Relaxed structures: WMoGeSi3

In WMoGeSi3, every Mo atom was replaced by V or Ta. Each began in the structure of WMoGeSi3, and the atoms and the lattice relaxed within its symmetry.

WMoGeSi3 (Cm), relaxed in optB88-vdW (CP2K):
{"group": "Cm", "cell": {"a": 8.651, "b": 3.277, "c": 6.563, "beta": 112.22}, "sites": [["Ge", "2a", 0.3342, 0, 0.6652], ["Mo", "2a", 0.0006, 0, 0.4959], ["Si", "2a", 0.1616, 0.5, 0.3249], ["Si", "2a", 0.1637, 0.5, 0.8385], ["Si", "2a", 0.3371, 0, 0.1706], ["W", "2a", 0.0028, 0, 0.0049]]}

WVGeSi3 (Cm), relaxed in PBEsol (GPAW):
{"group": "Cm", "cell": {"a": 8.499, "b": 3.204, "c": 6.381, "beta": 111.86}, "sites": [["Ge", "2a", 0.3329, 0, 0.6588], ["Si", "2a", 0.163, 0.5, 0.3311], ["Si", "2a", 0.1644, 0.5, 0.8331], ["Si", "2a", 0.3369, 0, 0.1748], ["V", "2a", 0.001, 0, 0.4977], ["W", "2a", 0.0018, 0, 0.0044]]}

WVGeSi3 (Cm), relaxed in optB88-vdW (CP2K):
{"group": "Cm", "cell": {"a": 8.597, "b": 3.252, "c": 6.496, "beta": 111.98}, "sites": [["Ge", "2a", 0.3335, 0, 0.6587], ["Si", "2a", 0.1614, 0.5, 0.3288], ["Si", "2a", 0.1632, 0.5, 0.8343], ["Si", "2a", 0.3382, 0, 0.1756], ["V", "2a", 0.0013, 0, 0.4969], ["W", "2a", 0.0024, 0, 0.0057]]}

WTaGeSi3 (Cm), relaxed in PBEsol (GPAW):
{"group": "Cm", "cell": {"a": 8.686, "b": 3.26, "c": 6.526, "beta": 111.9}, "sites": [["Ge", "2a", 0.3325, 0, 0.669], ["Si", "2a", 0.1646, 0.5, 0.3227], ["Si", "2a", 0.1654, 0.5, 0.8414], ["Si", "2a", 0.3349, 0, 0.1649], ["Ta", "2a", 0.0007, 0, 0.4976], ["W", "2a", 0.0019, 0, 0.0045]]}

WTaGeSi3 (Cm), relaxed in optB88-vdW (CP2K):
{"group": "Cm", "cell": {"a": 8.793, "b": 3.306, "c": 6.64, "beta": 112.02}, "sites": [["Ge", "2a", 0.3333, 0, 0.6694], ["Si", "2a", 0.1631, 0.5, 0.3206], ["Si", "2a", 0.1638, 0.5, 0.8419], ["Si", "2a", 0.336, 0, 0.1655], ["Ta", "2a", 0.001, 0, 0.4968], ["W", "2a", 0.0027, 0, 0.0059]]}
